Relaxed structures: ScIn2GaO6

In ScIn2GaO6, one Ga atom in 4 was replaced by Cd or Sn. All runs used one cell of 40 atoms, in which the atoms and the lattice relaxed.

ScIn2GaO6 (R3), relaxed in PBE (Quantum ESPRESSO):
{"group": "R3", "cell": {"a": 5.38, "c": 14.398}, "sites": [["Ga", "3a", 0, 0, 0.3526], ["In", "3a", 0, 0, 0.1398], ["In", "3a", 0, 0, 0.8595], ["O", "9b", 0.0059, 0.7102, 0.2537], ["O", "9b", 0.0406, 0.3492, 0.4138], ["Sc", "3a", 0, 0, 0.6456]]}

Cd substituting for Ga in ScIn2GaO6 (R3), 1 in 4, spin-polarized, relaxed in PBE (Quantum ESPRESSO):
{"group": "R3", "cell": {"a": 10.841, "c": 14.52}, "sites": [["Cd", "3a", 0, 0, 0.3585], ["Ga", "9b", 0.0007, 0.5006, 0.3535], ["In", "3a", 0, 0, 0.1405], ["In", "3a", 0, 0, 0.8594], ["In", "9b", 0.1655, 0.8313, 0.1939], ["In", "9b", 0.1686, 0.3387, 0.4756], ["O", "9b", 0.0054, 0.8231, 0.079], ["O", "9b", 0.0075, 0.3237, 0.078], ["O", "9b", 0.0143, 0.8562, 0.7474], ["O", "9b", 0.0223, 0.1842, 0.5855], ["O", "9b", 0.0228, 0.6856, 0.5891], ["O", "9b", 0.159, 0.6896, 0.0843], ["O", "9b", 0.1592, 0.0089, 0.2456], ["O", "9b", 0.1656, 0.4796, 0.5871], ["Sc", "3a", 0, 0, 0.6461], ["Sc", "9b", 0.004, 0.502, 0.646]]}

Sn substituting for Ga in ScIn2GaO6 (R3), 1 in 4, relaxed in PBE (Quantum ESPRESSO):
{"group": "R3", "cell": {"a": 10.85, "c": 14.52}, "sites": [["Ga", "9b", 0.0026, 0.5009, 0.3534], ["In", "3a", 0, 0, 0.1336], ["In", "3a", 0, 0, 0.8577], ["In", "9b", 0.0008, 0.501, 0.8609], ["In", "9b", 0.1671, 0.3371, 0.4747], ["O", "9b", 0.0066, 0.8201, 0.0802], ["O", "9b", 0.0086, 0.3211, 0.0801], ["O", "9b", 0.0124, 0.8547, 0.7469], ["O", "9b", 0.0218, 0.1851, 0.5867], ["O", "9b", 0.0226, 0.6856, 0.5876], ["O", "9b", 0.1525, 0.0086, 0.2521], ["O", "9b", 0.1652, 0.4797, 0.5871], ["O", "9b", 0.1719, 0.6866, 0.0818], ["Sc", "3a", 0, 0, 0.6455], ["Sc", "9b", 0.0085, 0.5051, 0.6459], ["Sn", "3a", 0, 0, 0.3516]]}
